Relaxed structures: LiSnAs

Biaxial strain was applied to LiSnAs in the (10-10) plane. Positive strain is tensile. Indices refer to the conventional cell of the ordered crystal (R-3m). The atoms and the rest of the lattice relaxed, so that the only stress is the imposed one.

LiSnAs (R-3m), relaxed in r2SCAN (our DFT code):
{"group": "R-3m", "cell": {"a": 4.215, "c": 26.06}, "sites": [["As", "6c", 0, 0, 0.0967], ["Li", "6c", 0, 0, 0.199], ["Sn", "6c", 0, 0, 0.3764]]}

LiSnAs (R-3m), relaxed in SOGGA (VASP):
{"group": "R-3m", "cell": {"a": 4.183, "c": 25.375}, "sites": [["As", "6c", 0, 0, 0.0959], ["Li", "6c", 0, 0, 0.1997], ["Sn", "6c", 0, 0, 0.3746]]}

LiSnAs (R-3m), relaxed in LAK (VASP):
{"group": "R-3m", "cell": {"a": 4.265, "c": 27.815}, "sites": [["As", "6c", 0, 0, 0.1003], ["Li", "6c", 0, 0, 0.1967], ["Sn", "6c", 0, 0, 0.3822]]}

LiSnAs (R-3m), -1% biaxial strain in the (10-10) plane, relaxed in r2SCAN (our DFT code):
{"group": "C2/m", "cell": {"a": 7.343, "b": 4.172, "c": 8.932, "beta": 105.62}, "sites": [["As", "4i", 0.0976, 0, 0.2904], ["Li", "4i", 0.197, 0, 0.5975], ["Sn", "4i", 0.122, 0.5, 0.8718]]}

LiSnAs (R-3m), -1% biaxial strain in the (10-10) plane, relaxed in PBEsol (our DFT code):
{"group": "C2/m", "cell": {"a": 7.322, "b": 4.157, "c": 8.783, "beta": 105.83}, "sites": [["As", "4i", 0.0972, 0, 0.2894], ["Li", "4i", 0.1975, 0, 0.5992], ["Sn", "4i", 0.1233, 0.5, 0.8747]]}

LiSnAs (R-3m), -1% biaxial strain in the (10-10) plane, relaxed in LDA (VASP):
{"group": "C2/m", "cell": {"a": 7.262, "b": 4.122, "c": 8.67, "beta": 105.91}, "sites": [["As", "4i", 0.0977, 0, 0.2908], ["Li", "4i", 0.1976, 0, 0.5995], ["Sn", "4i", 0.1235, 0.5, 0.8751]]}

LiSnAs (R-3m), -1% biaxial strain in the (10-10) plane, relaxed in SOGGA (VASP):
{"group": "C2/m", "cell": {"a": 7.297, "b": 4.142, "c": 8.708, "beta": 105.92}, "sites": [["As", "4i", 0.0968, 0, 0.2881], ["Li", "4i", 0.1976, 0, 0.5998], ["Sn", "4i", 0.1243, 0.5, 0.8769]]}

LiSnAs (R-3m), -1% biaxial strain in the (10-10) plane, relaxed in LAK (VASP):
{"group": "C2/m", "cell": {"a": 7.431, "b": 4.222, "c": 9.488, "beta": 104.68}, "sites": [["As", "4i", 0.1014, 0, 0.2998], ["Li", "4i", 0.1945, 0, 0.5909], ["Sn", "4i", 0.115, 0.5, 0.8558]]}

LiSnAs (R-3m), -2% biaxial strain in the (10-10) plane, relaxed in r2SCAN (our DFT code):
{"group": "C2/m", "cell": {"a": 7.387, "b": 4.13, "c": 8.84, "beta": 105.59}, "sites": [["As", "4i", 0.0983, 0, 0.2906], ["Li", "4i", 0.1952, 0, 0.598], ["Sn", "4i", 0.1203, 0.5, 0.8727]]}

LiSnAs (R-3m), -2% biaxial strain in the (10-10) plane, relaxed in PBEsol (our DFT code):
{"group": "C2/m", "cell": {"a": 7.369, "b": 4.115, "c": 8.693, "beta": 105.8}, "sites": [["As", "4i", 0.0979, 0, 0.2898], ["Li", "4i", 0.1957, 0, 0.5999], ["Sn", "4i", 0.1221, 0.5, 0.8754]]}

LiSnAs (R-3m), -2% biaxial strain in the (10-10) plane, relaxed in LDA (VASP):
{"group": "C2/m", "cell": {"a": 7.311, "b": 4.081, "c": 8.581, "beta": 105.89}, "sites": [["As", "4i", 0.0985, 0, 0.2913], ["Li", "4i", 0.1958, 0, 0.6004], ["Sn", "4i", 0.122, 0.5, 0.8757]]}

LiSnAs (R-3m), -2% biaxial strain in the (10-10) plane, relaxed in SOGGA (VASP):
{"group": "C2/m", "cell": {"a": 7.347, "b": 4.1, "c": 8.619, "beta": 105.91}, "sites": [["As", "4i", 0.0976, 0, 0.2886], ["Li", "4i", 0.1957, 0, 0.6006], ["Sn", "4i", 0.123, 0.5, 0.8775]]}

LiSnAs (R-3m), -2% biaxial strain in the (10-10) plane, relaxed in LAK (VASP):
{"group": "C2/m", "cell": {"a": 7.478, "b": 4.179, "c": 9.386, "beta": 104.54}, "sites": [["As", "4i", 0.1025, 0, 0.2989], ["Li", "4i", 0.1923, 0, 0.5916], ["Sn", "4i", 0.1122, 0.5, 0.858]]}

LiSnAs (R-3m), -3% biaxial strain in the (10-10) plane, relaxed in r2SCAN (our DFT code):
{"group": "C2/m", "cell": {"a": 7.445, "b": 4.088, "c": 8.751, "beta": 105.62}, "sites": [["As", "4i", 0.0992, 0, 0.291], ["Li", "4i", 0.1931, 0, 0.5989], ["Sn", "4i", 0.1176, 0.5, 0.8734]]}

LiSnAs (R-3m), -3% biaxial strain in the (10-10) plane, relaxed in PBEsol (our DFT code):
{"group": "C2/m", "cell": {"a": 7.43, "b": 4.073, "c": 8.606, "beta": 105.85}, "sites": [["As", "4i", 0.0989, 0, 0.2904], ["Li", "4i", 0.1935, 0, 0.6009], ["Sn", "4i", 0.1199, 0.5, 0.8759]]}

LiSnAs (R-3m), -3% biaxial strain in the (10-10) plane, relaxed in LDA (VASP):
{"group": "C2/m", "cell": {"a": 7.374, "b": 4.039, "c": 8.495, "beta": 105.93}, "sites": [["As", "4i", 0.0995, 0, 0.292], ["Li", "4i", 0.1937, 0, 0.6016], ["Sn", "4i", 0.12, 0.5, 0.876]]}

LiSnAs (R-3m), -3% biaxial strain in the (10-10) plane, relaxed in SOGGA (VASP):
{"group": "C2/m", "cell": {"a": 7.41, "b": 4.058, "c": 8.533, "beta": 105.96}, "sites": [["As", "4i", 0.0986, 0, 0.2893], ["Li", "4i", 0.1935, 0, 0.6017], ["Sn", "4i", 0.121, 0.5, 0.8778]]}

LiSnAs (R-3m), -3% biaxial strain in the (10-10) plane, relaxed in LAK (VASP):
{"group": "C2/m", "cell": {"a": 7.531, "b": 4.137, "c": 9.284, "beta": 104.42}, "sites": [["As", "4i", 0.1036, 0, 0.2983], ["Li", "4i", 0.19, 0, 0.5924], ["Sn", "4i", 0.1091, 0.5, 0.86]]}

LiSnAs (R-3m), -3% biaxial strain in the (10-10) plane, other dimensions held, relaxed in r2SCAN (our DFT code):
{"group": "C2/m", "cell": {"a": 7.3, "b": 4.088, "c": 8.773, "beta": 106.1}, "sites": [["As", "4i", 0.0997, 0, 0.2911], ["Li", "4i", 0.1943, 0, 0.5979], ["Sn", "4i", 0.1212, 0.5, 0.874]]}

LiSnAs (R-3m), -3% biaxial strain in the (10-10) plane, other dimensions held, relaxed in PBEsol (our DFT code):
{"group": "C2/m", "cell": {"a": 7.274, "b": 4.073, "c": 8.627, "beta": 106.32}, "sites": [["As", "4i", 0.0996, 0, 0.2907], ["Li", "4i", 0.1946, 0, 0.5997], ["Sn", "4i", 0.1226, 0.5, 0.8764]]}

LiSnAs (R-3m), -3% biaxial strain in the (10-10) plane, other dimensions held, relaxed in LDA (VASP):
{"group": "C2/m", "cell": {"a": 7.212, "b": 4.039, "c": 8.516, "beta": 106.4}, "sites": [["As", "4i", 0.1003, 0, 0.2923], ["Li", "4i", 0.1947, 0, 0.6003], ["Sn", "4i", 0.1226, 0.5, 0.8767]]}

LiSnAs (R-3m), -3% biaxial strain in the (10-10) plane, other dimensions held, relaxed in SOGGA (VASP):
{"group": "C2/m", "cell": {"a": 7.246, "b": 4.058, "c": 8.553, "beta": 106.4}, "sites": [["As", "4i", 0.0996, 0, 0.2898], ["Li", "4i", 0.1944, 0, 0.6004], ["Sn", "4i", 0.1231, 0.5, 0.8782]]}

LiSnAs (R-3m), -3% biaxial strain in the (10-10) plane, other dimensions held, relaxed in LAK (VASP):
{"group": "C2/m", "cell": {"a": 7.386, "b": 4.137, "c": 9.324, "beta": 105.31}, "sites": [["As", "4i", 0.1023, 0, 0.298], ["Li", "4i", 0.1924, 0, 0.592], ["Sn", "4i", 0.1159, 0.5, 0.861]]}
